Relaxed structures: Mn2Co

Films of Mn2Co with (001) faces were cut to different thicknesses. Each has the bulk's composition, and bare surfaces. Indices refer to the conventional cell of the ordered crystal (Fmmm). On the cubic axes of the simpler crystal in which Mn and Co aren't told apart, (001) is of the type {110}. The in-plane lattice was held at the bulk's, and all atoms relaxed.

The (001) surface of Mn2Co (Fmmm), 6.0 Å film, spin-polarized, relaxed in PBEsol (Quantum ESPRESSO):
3
Lattice="2.3897 -0.0005 0 -0.8877 2.2187 0 0 0 17.0528" pbc="T T F"
Mn 0 0 6.545
Co 0.751 1.109 8.526
Mn 0 0 10.508

The (001) surface of Mn2Co (Fmmm), 12.0 Å film, spin-polarized, relaxed in PBEsol (Quantum ESPRESSO):
6
Lattice="2.3897 -0.0005 0 -0.8877 2.2187 0 0 0 23.0498" pbc="T T F"
Mn 0 0 6.525
Co 0.751 1.109 8.521
Mn 0 0 10.542
Mn 0.751 1.109 12.507
Co 0 0 14.529
Mn 0.751 1.109 16.524

The (001) surface of Mn2Co (Fmmm), 18.0 Å film, spin-polarized, relaxed in PBEsol (Quantum ESPRESSO):
9
Lattice="2.3897 -0.0005 0 -0.8877 2.2187 0 0 0 29.0468" pbc="T T F"
Mn 0 0 6.518
Co 0.751 1.109 8.512
Mn 0 0 10.533
Mn 0.751 1.109 12.493
Co 0 0 14.523
Mn 0.751 1.109 16.554
Mn 0 0 18.514
Co 0.751 1.109 20.534
Mn 0 0 22.529
